Computed properties of Re3VS5Se3 (P3m1)

Re3VS5Se3 was modelled from Mo3VS5Se3 (P3m1; itself made from MoS2 by substitution) by replacing Mo by Re.

We optimised the atoms and lattice with plane-wave PBE+D3(BJ) in GPAW, keeping the symmetry.

Computing times, on virtual CPUs of a shared server
Method | k-points | One run
PBE+D3(BJ) (GPAW) | 12×12×2 | 31 min on 8 CPUs
One run is the wall time to compute the 12-atom cell from scratch, at fixed geometry with those k-points, plus any analysis of its bands, orbitals and charges, which differs between methods.

A machine-learned potential finds that this structure, once disturbed, distorts and gains at least 34 meV per atom. The density of states is a broadened average over interpolated bands, and can be 20% or more from the value at the Fermi level itself. The formation energy's elemental references include the S8 molecule. The spins were started parallel, and another order may lie lower.

Formation energy (eV/atom): PBE+D3(BJ) gives −0.454
Spin moment per atom (μB): PBE+D3(BJ) gives 0.01
Volume per atom (Å³): PBE+D3(BJ) gives 17.37
Density of states within 0.4 eV of E_F (states/eV per atom): PBE+D3(BJ) gives 0.75

It has no band gap in PBE+D3(BJ), and the states at the Fermi level are mainly Re d and V d.

{"space_group": "P3m1 (No. 156)", "abc_angstrom": [3.167, 3.167, 23.988], "angles": [90, 90, 120], "sites": [["S", "1b", 0.3333, 0.6667, 0.3153], ["S", "1b", 0.3333, 0.6667, 0.4445], ["S", "1a", 0, 0, 0.0605], ["S", "1b", 0.3333, 0.6667, 0.9397], ["S", "1a", 0, 0, 0.5568], ["V", "1b", 0.3333, 0.6667, 0.6169], ["Se", "1a", 0, 0, 0.1987], ["Se", "1b", 0.3333, 0.6667, 0.8023], ["Se", "1a", 0, 0, 0.6851], ["Re", "1b", 0.3333, 0.6667, 0.1227], ["Re", "1a", 0, 0, 0.3804], ["Re", "1a", 0, 0, 0.8771]]}